Relaxed structures: Fe3O4

In Fe3O4, one Fe atom in 12 (6-fold site) was replaced by Ru or Ir. All runs used one cell of 28 atoms, in which the atoms and the lattice relaxed.

Fe3O4 (I41/amd), spin-polarized, relaxed in r2SCAN:
{"group": "I4_1/amd", "origin": 2, "cell": {"a": 5.976, "c": 8.45}, "sites": [["Fe", "4b", 0, 0.25, 0.375], ["Fe", "8c", 0, 0, 0], ["O", "16h", 0, 0.0126, 0.7563]]}

Fe3O4 (started in I41/amd), spin-polarized, relaxed in PBEsol (doubtful):
{"group": "Fd-3m", "origin": 2, "cell": {"a": 8.046}, "sites": [["Fe", "8b", 0.125, 0.125, 0.625], ["Fe", "16c", 0, 0, 0], ["O", "32e", 0.0116, 0.0116, 0.2384]]}

Fe3O4 (I41/amd), spin-polarized, relaxed in HISS:
{"group": "I4_1/amd", "origin": 2, "cell": {"a": 5.954, "c": 8.438}, "sites": [["Fe", "4b", 0, 0.25, 0.375], ["Fe", "8c", 0, 0, 0], ["O", "16h", 0, 0.0104, 0.7546]]}

Ru substituting for Fe (6-fold site) in Fe3O4 (I41/amd), 1 in 12, spin-polarized, relaxed in r2SCAN:
{"group": "P2/m", "cell": {"a": 5.964, "b": 5.998, "c": 8.448, "beta": 90.59}, "sites": [["Fe", "1a", 0, 0, 0], ["Fe", "1f", 0, 0.5, 0.5], ["Fe", "1h", 0.5, 0.5, 0.5], ["Fe", "2m", 0.2438, 0, 0.3768], ["Fe", "2n", 0.2463, 0.5, 0.1278], ["Fe", "4o", 0.2553, 0.2494, 0.7513], ["O", "2m", 0.0178, 0, 0.7575], ["O", "2m", 0.4952, 0, 0.756], ["O", "2n", 0.0168, 0.5, 0.7434], ["O", "2n", 0.4895, 0.5, 0.7436], ["O", "4o", 0.2503, 0.2624, 0.5071], ["O", "4o", 0.2506, 0.2393, 0.996], ["Ru", "1d", 0.5, 0, 0]]}

Ru substituting for Fe (6-fold site) in Fe3O4 (I41/amd), 1 in 12, spin-polarized, relaxed in PBEsol:
{"group": "P2/m", "cell": {"a": 5.953, "b": 5.899, "c": 8.371, "beta": 90.55}, "sites": [["Fe", "1a", 0, 0, 0], ["Fe", "1f", 0, 0.5, 0.5], ["Fe", "1h", 0.5, 0.5, 0.5], ["Fe", "2m", 0.2446, 0, 0.633], ["Fe", "2n", 0.2592, 0.5, 0.8747], ["Fe", "4o", 0.2449, 0.2561, 0.2565], ["O", "2m", 0.0167, 0, 0.2316], ["O", "2m", 0.4904, 0, 0.2364], ["O", "2n", 0.0064, 0.5, 0.2501], ["O", "2n", 0.4793, 0.5, 0.2526], ["O", "4o", 0.2498, 0.2592, 0.4977], ["O", "4o", 0.2578, 0.2333, 0.0034], ["Ru", "1d", 0.5, 0, 0]]}

Ru substituting for Fe (6-fold site) in Fe3O4 (I41/amd), 1 in 12, spin-polarized, relaxed in HISS:
{"group": "P2/m", "cell": {"a": 5.966, "b": 5.966, "c": 8.419, "beta": 90.66}, "sites": [["Fe", "1a", 0, 0, 0], ["Fe", "1f", 0, 0.5, 0.5], ["Fe", "1h", 0.5, 0.5, 0.5], ["Fe", "2m", 0.2408, 0, 0.3794], ["Fe", "2n", 0.2479, 0.5, 0.1262], ["Fe", "4o", 0.2569, 0.2464, 0.7543], ["O", "2m", 0.021, 0, 0.7491], ["O", "2m", 0.4962, 0, 0.7486], ["O", "2n", 0.0143, 0.5, 0.7405], ["O", "2n", 0.4878, 0.5, 0.747], ["O", "4o", 0.2391, 0.2604, 0.5094], ["O", "4o", 0.2502, 0.2484, 0.9923], ["Ru", "1d", 0.5, 0, 0]]}

Ir substituting for Fe (6-fold site) in Fe3O4 (I41/amd), 1 in 12, spin-polarized, relaxed in r2SCAN:
{"group": "P2/m", "cell": {"a": 5.985, "b": 5.977, "c": 8.475, "beta": 90.14}, "sites": [["Fe", "1a", 0, 0, 0], ["Fe", "1f", 0, 0.5, 0.5], ["Fe", "1h", 0.5, 0.5, 0.5], ["Fe", "2m", 0.2459, 0, 0.6263], ["Fe", "2n", 0.2544, 0.5, 0.8725], ["Fe", "4o", 0.2483, 0.2527, 0.2539], ["Ir", "1d", 0.5, 0, 0], ["O", "2m", 0.0136, 0, 0.2429], ["O", "2m", 0.4891, 0, 0.2421], ["O", "2n", 0.0112, 0.5, 0.2539], ["O", "2n", 0.4868, 0.5, 0.2562], ["O", "4o", 0.2501, 0.2623, 0.4949], ["O", "4o", 0.253, 0.2383, 0.0064]]}

Ir substituting for Fe (6-fold site) in Fe3O4 (I41/amd), 1 in 12, spin-polarized, relaxed in PBEsol:
{"group": "P2/m", "cell": {"a": 5.97, "b": 5.905, "c": 8.395, "beta": 90.57}, "sites": [["Fe", "1a", 0, 0, 0], ["Fe", "1f", 0, 0.5, 0.5], ["Fe", "1h", 0.5, 0.5, 0.5], ["Fe", "2m", 0.2445, 0, 0.6337], ["Fe", "2n", 0.2601, 0.5, 0.873], ["Fe", "4o", 0.2427, 0.2563, 0.258], ["Ir", "1d", 0.5, 0, 0], ["O", "2m", 0.0118, 0, 0.2279], ["O", "2m", 0.4859, 0, 0.2384], ["O", "2n", 0.0059, 0.5, 0.2507], ["O", "2n", 0.4793, 0.5, 0.2538], ["O", "4o", 0.2489, 0.2591, 0.498], ["O", "4o", 0.2549, 0.233, 0.0043]]}
